Relaxed structures: K2BeO2

Films of K2BeO2 with (010) faces were cut to different thicknesses. Each has the bulk's composition, and bare surfaces. The in-plane lattice was held at the bulk's, and all atoms relaxed.

K2BeO2 (P21/c), relaxed in PBEsol:
{"group": "P2_1/c", "cell": {"a": 7.034, "b": 5.734, "c": 10.457, "beta": 131.45}, "sites": [["Be", "4e", 0.3963, 0.0857, 0.0221], ["K", "4e", 0.1521, 0.0584, 0.2522], ["K", "4e", 0.2563, 0.6543, 0.1132], ["O", "4e", 0.2419, 0.2058, 0.0536], ["O", "4e", 0.3285, 0.6411, 0.4095]]}

K2BeO2 (P21/c), relaxed in r2SCAN:
{"group": "P2_1/c", "cell": {"a": 7.079, "b": 5.705, "c": 10.551, "beta": 131.79}, "sites": [["Be", "4e", 0.3512, 0.0841, 0.9758], ["K", "4e", 0.0287, 0.6605, 0.8892], ["K", "4e", 0.354, 0.5625, 0.7574], ["O", "4e", 0.1342, 0.203, 0.9421], ["O", "4e", 0.4912, 0.1395, 0.9089]]}

The (010) surface of K2BeO2 (P21/c), 5.7 Å film, relaxed in PBEsol:
20
Lattice="7.0346 0.0003 0 -0.1122 7.8379 0 0 0 18.2285" pbc="T T F"
K 0.723 6.18 6.451
K 4.21 5.483 7.242
O 2.002 4.394 7.484
O 6.272 4.079 7.63
K 6.235 1.244 8.142
K 3.293 2.403 8.073
Be 0.722 4.018 8.154
O 1.114 7.746 8.342
O 3.932 7.64 8.528
Be 2.424 7.762 9.039
Be 5.998 3.843 9.19
O 0.471 3.721 9.7
O 4.687 3.827 9.887
Be 4.295 0.099 10.075
K 2.661 5.163 10.086
K 6.754 6.322 10.155
O 2.811 0.16 10.598
O 5.575 0.475 10.744
K 0.749 1.564 10.986
K 4.296 2.261 11.778

The (010) surface of K2BeO2 (P21/c), 8.6 Å film, relaxed in PBEsol:
30
Lattice="7.0346 0.0003 0 -0.1122 7.8379 0 0 0 21.096" pbc="T T F"
O 2.191 4.6 6.873
K 1.08 6.868 6.989
K 4.291 5.736 7.2
Be 0.852 4.143 7.328
O 6.576 4.999 7.49
K 2.978 2.314 7.675
O 0.48 2.855 8.186
Be 6.158 3.685 8.269
K 6.11 0.836 8.841
O 4.877 3.42 9
O 1.176 7.414 9.501
K 2.509 4.918 9.626
O 3.957 7.236 9.623
Be 2.52 7.713 10.068
K 6.132 5.783 10.185
K 0.79 2.056 10.911
Be 4.403 0.125 11.028
O 2.965 0.603 11.473
K 4.414 2.92 11.47
O 5.746 0.424 11.595
O 2.045 4.418 12.096
K 0.812 7.003 12.255
Be 0.765 4.153 12.827
O 6.442 4.983 12.91
K 3.944 5.524 13.421
O 0.347 2.839 13.606
Be 6.071 3.695 13.768
K 2.631 2.103 13.896
K 5.842 0.97 14.107
O 4.732 3.238 14.223

The (010) surface of K2BeO2 (P21/c), 8.6 Å film, relaxed in r2SCAN:
30
Lattice="7.0746 0.0697 0 -0.0355 7.8652 0 0 0 21.096" pbc="T T F"
O 2.262 4.591 6.881
K 1.166 6.893 6.985
K 4.377 5.759 7.212
Be 0.924 4.135 7.323
O 6.699 5.067 7.515
K 3.067 2.29 7.717
O 0.54 2.833 8.149
Be 6.274 3.741 8.265
K 6.175 0.871 8.823
O 5.002 3.474 9.002
O 1.281 7.43 9.523
K 2.583 4.947 9.618
O 4.055 7.318 9.616
Be 2.615 7.75 10.083
K 6.257 5.854 10.2
K 0.782 2.081 10.896
Be 4.424 0.185 11.013
O 2.985 0.617 11.48
K 4.456 2.988 11.478
O 5.758 0.504 11.573
O 2.037 4.461 12.094
K 0.864 7.064 12.273
Be 0.765 4.193 12.831
O 6.499 5.102 12.947
K 3.973 5.645 13.379
O 0.34 2.868 13.581
Be 6.115 3.8 13.773
K 2.663 2.176 13.884
K 5.873 1.042 14.111
O 4.777 3.344 14.215

The (010) surface of K2BeO2 (P21/c), 11.5 Å film, relaxed in PBEsol:
40
Lattice="7.0346 0.0003 0 -0.1122 7.8379 0 0 0 23.9634" pbc="T T F"
K 0.997 6.77 6.842
O 2.088 4.519 6.897
K 4.17 5.679 7.274
Be 0.758 4.122 7.419
O 6.469 4.967 7.492
K 2.845 2.233 7.768
Be 6.045 3.695 8.343
O 0.401 2.918 8.392
K 6.081 0.818 8.761
O 4.74 3.407 9.011
O 1.209 7.457 9.329
O 3.976 7.184 9.635
K 2.466 4.857 9.713
Be 2.521 7.716 9.989
K 6.215 5.84 10.155
K 0.743 2.01 10.898
Be 4.388 0.162 10.991
O 2.936 0.651 11.364
K 4.464 2.986 11.526
O 5.711 0.391 11.655
O 2.138 4.31 12.308
K 0.891 6.905 12.437
O 6.398 4.57 12.599
Be 0.815 4.081 12.973
K 4.204 5.929 13.065
K 2.754 1.921 13.808
Be 6.095 3.797 13.974
K 6.04 0.938 14.251
O 0.515 3.265 14.328
O 4.783 3.538 14.635
O 1.166 7.326 14.953
K 2.508 4.736 15.203
O 3.862 6.837 15.571
Be 2.471 7.614 15.62
K 6.306 6.152 16.195
Be 4.331 0.203 16.544
O 3.008 1.048 16.471
K 0.709 1.76 16.689
O 5.662 0.6 17.066
K 4.57 2.851 17.122

The (010) surface of K2BeO2 (P21/c), 11.5 Å film, relaxed in r2SCAN:
40
Lattice="7.0746 0.0697 0 -0.0355 7.8652 0 0 0 23.9634" pbc="T T F"
O 2.183 4.529 6.922
K 1.085 6.807 6.882
K 4.274 5.727 7.269
Be 0.847 4.108 7.395
O 6.6 5.02 7.488
K 2.98 2.243 7.828
O 0.479 2.878 8.325
Be 6.182 3.747 8.328
K 6.149 0.859 8.78
O 4.903 3.479 9.048
O 1.256 7.408 9.412
O 4.032 7.316 9.601
K 2.521 4.903 9.705
Be 2.568 7.772 10
K 6.253 5.889 10.166
K 0.681 2.104 10.91
Be 4.363 0.266 10.956
O 2.909 0.726 11.336
O 5.67 0.487 11.642
K 4.459 3.083 11.587
O 2.115 4.385 12.321
K 0.904 6.981 12.376
O 6.428 4.693 12.627
Be 0.808 4.164 13.008
K 4.2 6.072 13.053
K 2.733 1.921 13.798
Be 6.123 3.874 13.964
K 6.076 1.006 14.258
O 0.512 3.348 14.363
O 4.811 3.51 14.552
O 1.348 7.377 14.915
K 2.594 4.756 15.183
O 3.998 6.845 15.638
Be 2.627 7.644 15.636
K 6.499 6.21 16.136
O 3.08 1.052 16.476
Be 4.402 0.21 16.569
K 0.754 1.76 16.694
O 5.738 0.631 17.042
K 4.64 2.909 17.082
